Relaxed structures: IrO2

The amount of Se in IrO2 was varied, by putting it in place of one Ir atom in cells of 48, 24 and 12 atoms. In each cell the atoms and the lattice relaxed.

IrO2 (Pa-3), relaxed in LDA (Quantum ESPRESSO):
{"group": "Pa-3", "cell": {"a": 4.834}, "sites": [["Ir", "4a", 0, 0, 0], ["O", "8c", 0.1501, 0.6501, 0.8499]]}

IrO2 (Pa-3), relaxed in r2SCAN+rVV10 (VASP):
{"group": "Pa-3", "cell": {"a": 4.892}, "sites": [["Ir", "4a", 0, 0, 0], ["O", "8c", 0.1503, 0.6503, 0.8497]]}

Se substituting for Ir in IrO2 (Pa-3), 6.25% Se, relaxed in r2SCAN (our DFT code):
{"group": "R-3", "cell": {"a": 13.838, "c": 8.459}, "sites": [["Ir", "9e", 0, 0.5, 0], ["Ir", "18f", 0.0002, 0.7496, 0.9989], ["Ir", "18f", 0.0832, 0.9161, 0.6661], ["O", "6c", 0, 0, 0.3431], ["O", "18f", 0.0001, 0.4999, 0.6523], ["O", "18f", 0.0167, 0.6328, 0.8825], ["O", "18f", 0.0185, 0.1371, 0.8823], ["O", "18f", 0.0326, 0.2173, 0.2175], ["O", "18f", 0.05, 0.8506, 0.4481], ["Se", "3a", 0, 0, 0]]}

Se substituting for Ir in IrO2 (Pa-3), 6.25% Se, relaxed in PBEsol (our DFT code):
{"group": "R-3", "cell": {"a": 13.796, "c": 8.424}, "sites": [["Ir", "9e", 0, 0.5, 0], ["Ir", "18f", 0.0001, 0.7495, 0.9992], ["Ir", "18f", 0.0834, 0.9161, 0.666], ["O", "6c", 0, 0, 0.3421], ["O", "18f", 0.0002, 0.5, 0.6523], ["O", "18f", 0.0162, 0.6326, 0.8824], ["O", "18f", 0.0184, 0.1378, 0.8818], ["O", "18f", 0.0327, 0.2172, 0.2174], ["O", "18f", 0.0498, 0.8504, 0.4482], ["Se", "3a", 0, 0, 0]]}

Se substituting for Ir in IrO2 (Pa-3), 6.25% Se, relaxed in HSE06 (our DFT code):
{"group": "R-3", "cell": {"a": 13.724, "c": 8.429}, "sites": [["Ir", "9e", 0, 0.5, 0], ["Ir", "18f", 0, 0.2498, 0.0027], ["Ir", "18f", 0.0829, 0.9158, 0.6662], ["O", "6c", 0, 0, 0.3439], ["O", "18f", 0.0007, 0.4999, 0.6513], ["O", "18f", 0.0178, 0.6328, 0.8808], ["O", "18f", 0.018, 0.1343, 0.8835], ["O", "18f", 0.0323, 0.2178, 0.2183], ["O", "18f", 0.0501, 0.8505, 0.4471], ["Se", "3a", 0, 0, 0]]}

Se substituting for Ir in IrO2 (Pa-3), 12.5% Se, relaxed in r2SCAN (our DFT code):
{"group": "R-3", "cell": {"a": 6.929, "c": 16.938}, "sites": [["Ir", "3b", 0, 0, 0.5], ["Ir", "9d", 0, 0.5, 0.5], ["Ir", "9e", 0, 0.5, 0], ["O", "6c", 0, 0, 0.1701], ["O", "6c", 0, 0, 0.3255], ["O", "18f", 0.0353, 0.2684, 0.4419], ["O", "18f", 0.0362, 0.2717, 0.9415], ["Se", "3a", 0, 0, 0]]}

Se substituting for Ir in IrO2 (Pa-3), 12.5% Se, relaxed in PBEsol (our DFT code):
{"group": "R-3", "cell": {"a": 6.916, "c": 16.857}, "sites": [["Ir", "3b", 0, 0, 0.5], ["Ir", "9d", 0, 0.5, 0.5], ["Ir", "9e", 0, 0.5, 0], ["O", "6c", 0, 0, 0.1689], ["O", "6c", 0, 0, 0.3256], ["O", "18f", 0.0342, 0.268, 0.4419], ["O", "18f", 0.0366, 0.2744, 0.9412], ["Se", "3a", 0, 0, 0]]}

Se substituting for Ir in IrO2 (Pa-3), 12.5% Se, relaxed in HSE06 (our DFT code):
{"group": "R-3", "cell": {"a": 6.843, "c": 16.94}, "sites": [["Ir", "3b", 0, 0, 0.5], ["Ir", "9d", 0, 0.5, 0.5], ["Ir", "9e", 0, 0.5, 0], ["O", "6c", 0, 0, 0.1721], ["O", "6c", 0, 0, 0.3249], ["O", "18f", 0.0348, 0.262, 0.9424], ["O", "18f", 0.039, 0.269, 0.442], ["Se", "3a", 0, 0, 0]]}

Se substituting for Ir in IrO2 (Pa-3), 25% Se, relaxed in r2SCAN (our DFT code) (doubtful):
{"group": "R-3", "cell": {"a": 6.969, "c": 8.476}, "sites": [["Ir", "9e", 0, 0.5, 0], ["O", "6c", 0, 0, 0.3402], ["O", "18f", 0.0375, 0.7635, 0.117], ["Se", "3a", 0, 0, 0]]}

Se substituting for Ir in IrO2 (Pa-3), 25% Se, relaxed in PBEsol (our DFT code):
{"group": "R-3", "cell": {"a": 6.979, "c": 8.408}, "sites": [["Ir", "9e", 0, 0.5, 0], ["O", "6c", 0, 0, 0.3364], ["O", "18f", 0.0373, 0.7604, 0.1174], ["Se", "3a", 0, 0, 0]]}

Se substituting for Ir in IrO2 (Pa-3), 25% Se, relaxed in LDA (Quantum ESPRESSO):
{"group": "R-3", "cell": {"a": 6.925, "c": 8.374}, "sites": [["Ir", "9e", 0, 0.5, 0], ["O", "6c", 0, 0, 0.3378], ["O", "18f", 0.0369, 0.7612, 0.1173], ["Se", "3a", 0, 0, 0]]}

Se substituting for Ir in IrO2 (Pa-3), 25% Se, relaxed in r2SCAN+rVV10 (VASP):
{"group": "R-3", "cell": {"a": 6.96, "c": 8.507}, "sites": [["Ir", "9e", 0, 0.5, 0], ["O", "6c", 0, 0, 0.3422], ["O", "18f", 0.0369, 0.7659, 0.1165], ["Se", "3a", 0, 0, 0]]}

Se substituting for Ir in IrO2 (Pa-3), 25% Se, relaxed in HSE06 (our DFT code):
{"group": "R-3", "cell": {"a": 6.803, "c": 8.541}, "sites": [["Ir", "9e", 0, 0.5, 0], ["O", "6c", 0, 0, 0.3497], ["O", "18f", 0.038, 0.7778, 0.1146], ["Se", "3a", 0, 0, 0]]}
